Relaxed structures: CdHgTe2

In CdHgTe2, every Te atom was replaced by S or Se. Each began in the structure of CdHgTe2, and the atoms and the lattice relaxed within its symmetry.

CdHgTe2 (Pmn21), relaxed in PBE:
{"group": "Pmn2_1", "cell": {"a": 4.702, "b": 9.393, "c": 6.621}, "sites": [["Cd", "2a", 0, 0.6246, 0], ["Hg", "2a", 0, 0.1256, 0.0005], ["Te", "2a", 0, 0.3758, 0.7483], ["Te", "2a", 0, 0.8746, 0.7513]]}

CdHgS2 (Pmn21), relaxed in PBE:
{"group": "Pmn2_1", "cell": {"a": 4.218, "b": 8.421, "c": 5.956}, "sites": [["Cd", "2a", 0, 0.6246, 0.0009], ["Hg", "2a", 0, 0.1272, 0.9997], ["S", "2a", 0, 0.3778, 0.7468], ["S", "2a", 0, 0.8737, 0.7526]]}

CdHgSe2 (Pmn21), relaxed in PBE:
{"group": "Pmn2_1", "cell": {"a": 4.41, "b": 8.809, "c": 6.223}, "sites": [["Cd", "2a", 0, 0.6244, 0.0004], ["Hg", "2a", 0, 0.1269, 0], ["Se", "2a", 0, 0.3773, 0.747], ["Se", "2a", 0, 0.874, 0.7526]]}
